Crystal record: RuNi3Ge3Si (Pm)

The starting structure is that of NiGe (Pnma), with 1/4 of the Ni replaced by Ru and 1/4 of the Ge replaced by Si in one ordered arrangement.

Structure relaxed by PBEsol in the program GPAW. Relaxed separately: the machine-learned potential SevenNet-0 and PBE (VASP).

Computing times, on virtual CPUs of a shared server
Method | k-points | One run
PBEsol (GPAW) | 7×13×7 | 2.4 min on 8 CPUs
PBE (VASP) | 7×13×7 | not given
r2SCAN+rVV10 (VASP) | 7×13×7 | not given
SevenNet-0 | n/a | under 1 s on 1 CPU
One run is the wall time to compute the 8-atom cell from scratch, at fixed geometry with those k-points, plus any analysis of its bands, orbitals and charges, which differs between methods.

The density of states is a broadened average over interpolated bands, and can be 20% or more from the value at the Fermi level itself. The properties listed below are for a state with no moment on Ni.

Property | PBEsol | SevenNet-0 | PBE
Formation energy (eV/atom) | −0.422 | −0.383 | −0.357
Volume per atom (Å³) | 13.19 | 13.65 | 13.73
Bulk modulus (GPa) | n/a | 147 | n/a
Density of states at E_F (states/eV per atom) | 0.27 | n/a | 0.29

It has no band gap in PBEsol, and the states at the Fermi level are mainly Ni d and Ru d.

At 0 K, SevenNet-0 finds no imaginary vibration in a supercell of 16 atoms.

The crystal is monoclinic, Pm (No. 6), with a = 5.541 Å, b = 3.142 Å, c = 6.061 Å, β = 90.3°. Its sites are Si 1b (0.306, 1/2, 0.941); Ni 1b (0.496, 1/2, 0.302), 1a (0.011, 0, 0.819), 1b (0.998, 1/2, 0.187); Ge 1a (0.687, 0, 0.071), 1a (0.189, 0, 0.419), 1b (0.816, 1/2, 0.569); Ru 1a (0.497, 0, 0.694).